Relaxed structures: AgPbOBr

Hydrostatic pressure was applied to AgPbOBr. The atoms and the lattice relaxed at each pressure.

AgPbOBr (P4/nmm), at 1 GPa, relaxed in r2SCAN+rVV10:
{"group": "P4/nmm", "origin": 2, "cell": {"a": 3.902, "c": 13.232}, "sites": [["Ag", "2c", 0.25, 0.25, 0.5875], ["Br", "2c", 0.25, 0.25, 0.3754], ["O", "2a", 0.25, 0.75, 0], ["Pb", "2c", 0.25, 0.25, 0.0919]]}

AgPbOBr (P4/nmm), at 1 GPa, relaxed in rVV10:
{"group": "P4/nmm", "origin": 2, "cell": {"a": 4.004, "c": 12.821}, "sites": [["Ag", "2c", 0.25, 0.25, 0.6069], ["Br", "2c", 0.25, 0.25, 0.3801], ["O", "2a", 0.25, 0.75, 0], ["Pb", "2c", 0.25, 0.25, 0.0955]]}

AgPbOBr (P4/nmm), at 2 GPa, relaxed in r2SCAN+rVV10:
{"group": "P4/nmm", "origin": 2, "cell": {"a": 3.896, "c": 12.736}, "sites": [["Ag", "2c", 0.25, 0.25, 0.6033], ["Br", "2c", 0.25, 0.25, 0.3803], ["O", "2a", 0.25, 0.75, 0], ["Pb", "2c", 0.25, 0.25, 0.0953]]}

AgPbOBr (P4/nmm), at 2 GPa, relaxed in rVV10:
{"group": "P4/nmm", "origin": 2, "cell": {"a": 3.981, "c": 12.518}, "sites": [["Ag", "2c", 0.25, 0.25, 0.6146], ["Br", "2c", 0.25, 0.25, 0.3823], ["O", "2a", 0.25, 0.75, 0], ["Pb", "2c", 0.25, 0.25, 0.0981]]}

AgPbOBr (P4/nmm), at 3 GPa, relaxed in r2SCAN+rVV10:
{"group": "P4/nmm", "origin": 2, "cell": {"a": 3.88, "c": 12.384}, "sites": [["Ag", "2c", 0.25, 0.25, 0.6156], ["Br", "2c", 0.25, 0.25, 0.3845], ["O", "2a", 0.25, 0.75, 0], ["Pb", "2c", 0.25, 0.25, 0.0982]]}

AgPbOBr (P4/nmm), at 3 GPa, relaxed in rVV10:
{"group": "P4/nmm", "origin": 2, "cell": {"a": 3.957, "c": 12.27}, "sites": [["Ag", "2c", 0.25, 0.25, 0.6222], ["Br", "2c", 0.25, 0.25, 0.385], ["O", "2a", 0.25, 0.75, 0], ["Pb", "2c", 0.25, 0.25, 0.1004]]}

AgPbOBr (P4/nmm), at 4 GPa, relaxed in r2SCAN+rVV10:
{"group": "P4/nmm", "origin": 2, "cell": {"a": 3.858, "c": 12.117}, "sites": [["Ag", "2c", 0.25, 0.25, 0.6261], ["Br", "2c", 0.25, 0.25, 0.388], ["O", "2a", 0.25, 0.75, 0], ["Pb", "2c", 0.25, 0.25, 0.1007]]}

AgPbOBr (P4/nmm), at 4 GPa, relaxed in rVV10:
{"group": "P4/nmm", "origin": 2, "cell": {"a": 3.932, "c": 12.058}, "sites": [["Ag", "2c", 0.25, 0.25, 0.6301], ["Br", "2c", 0.25, 0.25, 0.3878], ["O", "2a", 0.25, 0.75, 0], ["Pb", "2c", 0.25, 0.25, 0.1025]]}
